Relaxed structures: Li2PbGeS4

In Li2PbGeS4, a fraction x of the Li atoms was replaced by Na. Every composition used one cell of 8 atoms with 2 of these sites, and the atoms and the lattice relaxed.

Li2PbGeS4 (I-42m), relaxed in mBEEF (VASP) (doubtful: it relaxed to a cell whose proportions differ from the given one's by over 8%):
{"group": "I-42m", "cell": {"a": 6.375, "c": 8.374}, "sites": [["Ge", "2b", 0, 0, 0.5], ["Li", "4d", 0, 0.5, 0.25], ["Pb", "2a", 0, 0, 0], ["S", "8i", 0.1988, 0.1988, 0.3472]]}

Li2PbGeS4 (I-42m), relaxed in r2SCAN+rVV10+SOC (our DFT code):
{"group": "I-42m", "cell": {"a": 6.501, "c": 7.79}, "sites": [["Ge", "2b", 0, 0, 0.5], ["Li", "4d", 0, 0.5, 0.25], ["Pb", "2a", 0, 0, 0], ["S", "8i", 0.1978, 0.1978, 0.3379]]}

Li2PbGeS4 (I-42m), relaxed in PBE0 (our DFT code):
{"group": "I-42m", "cell": {"a": 6.508, "c": 7.867}, "sites": [["Ge", "2b", 0, 0, 0.5], ["Li", "4d", 0, 0.5, 0.25], ["Pb", "2a", 0, 0, 0], ["S", "8i", 0.1968, 0.1968, 0.3385]]}

NaLiPbGeS4 (I-4), relaxed in PBEsol (our DFT code):
{"group": "I-4", "cell": {"a": 6.799, "c": 7.447}, "sites": [["Ge", "2c", 0, 0.5, 0.25], ["Li", "2b", 0, 0, 0.5], ["Na", "2a", 0, 0, 0], ["Pb", "2d", 0, 0.5, 0.75], ["S", "8g", 0.174, 0.2929, 0.4181]]}

NaLiPbGeS4 (I-4), relaxed in r2SCAN (our DFT code):
{"group": "I-4", "cell": {"a": 6.829, "c": 7.594}, "sites": [["Ge", "2c", 0, 0.5, 0.25], ["Li", "2b", 0, 0, 0.5], ["Na", "2a", 0, 0, 0], ["Pb", "2d", 0, 0.5, 0.75], ["S", "8g", 0.1733, 0.2953, 0.415]]}

NaLiPbGeS4 (I-4), relaxed in LDA (GPAW):
{"group": "I-4", "cell": {"a": 6.713, "c": 7.365}, "sites": [["Ge", "2c", 0, 0.5, 0.25], ["Li", "2b", 0, 0, 0.5], ["Na", "2a", 0, 0, 0], ["Pb", "2d", 0, 0.5, 0.75], ["S", "8g", 0.1768, 0.2914, 0.4184]]}

NaLiPbGeS4 (I-4), relaxed in mBEEF (VASP):
{"group": "I-4", "cell": {"a": 6.776, "c": 7.763}, "sites": [["Ge", "2c", 0, 0.5, 0.25], ["Li", "2b", 0, 0, 0.5], ["Na", "2a", 0, 0, 0], ["Pb", "2d", 0, 0.5, 0.75], ["S", "8g", 0.172, 0.2955, 0.4117]]}

NaLiPbGeS4 (I-4), relaxed in r2SCAN+rVV10+SOC (our DFT code):
{"group": "I-4", "cell": {"a": 6.799, "c": 7.526}, "sites": [["Ge", "2c", 0, 0.5, 0.25], ["Li", "2b", 0, 0, 0.5], ["Na", "2a", 0, 0, 0], ["Pb", "2d", 0, 0.5, 0.75], ["S", "8g", 0.1744, 0.2941, 0.4153]]}

NaLiPbGeS4 (I-4), relaxed in PBE0 (our DFT code):
{"group": "I-4", "cell": {"a": 6.825, "c": 7.587}, "sites": [["Ge", "2c", 0, 0.5, 0.25], ["Li", "2b", 0, 0, 0.5], ["Na", "2a", 0, 0, 0], ["Pb", "2d", 0, 0.5, 0.75], ["S", "8g", 0.1725, 0.2957, 0.4155]]}

Na2PbGeS4 (I-42m), unstable to distortion according to a learned potential, relaxed in PBEsol (our DFT code):
{"group": "I-42m", "cell": {"a": 7.229, "c": 7.234}, "sites": [["Ge", "2b", 0, 0, 0.5], ["Na", "4d", 0, 0.5, 0.25], ["Pb", "2a", 0, 0, 0], ["S", "8i", 0.1781, 0.1781, 0.3228]]}

Na2PbGeS4 (I-42m), unstable to distortion according to a learned potential, relaxed in r2SCAN (our DFT code):
{"group": "I-42m", "cell": {"a": 7.257, "c": 7.342}, "sites": [["Ge", "2b", 0, 0, 0.5], ["Na", "4d", 0, 0.5, 0.25], ["Pb", "2a", 0, 0, 0], ["S", "8i", 0.1767, 0.1767, 0.3252]]}

Na2PbGeS4 (I-42m), unstable to distortion according to a learned potential, relaxed in r2SCAN+rVV10+SOC (our DFT code):
{"group": "I-42m", "cell": {"a": 7.214, "c": 7.283}, "sites": [["Ge", "2b", 0, 0, 0.5], ["Na", "4d", 0, 0.5, 0.25], ["Pb", "2a", 0, 0, 0], ["S", "8i", 0.1782, 0.1782, 0.3252]]}

Na2PbGeS4 (I-42m), unstable to distortion according to a learned potential, relaxed in PBE0 (our DFT code):
{"group": "I-42m", "cell": {"a": 7.278, "c": 7.338}, "sites": [["Ge", "2b", 0, 0, 0.5], ["Na", "4d", 0, 0.5, 0.25], ["Pb", "2a", 0, 0, 0], ["S", "8i", 0.1754, 0.1754, 0.3244]]}
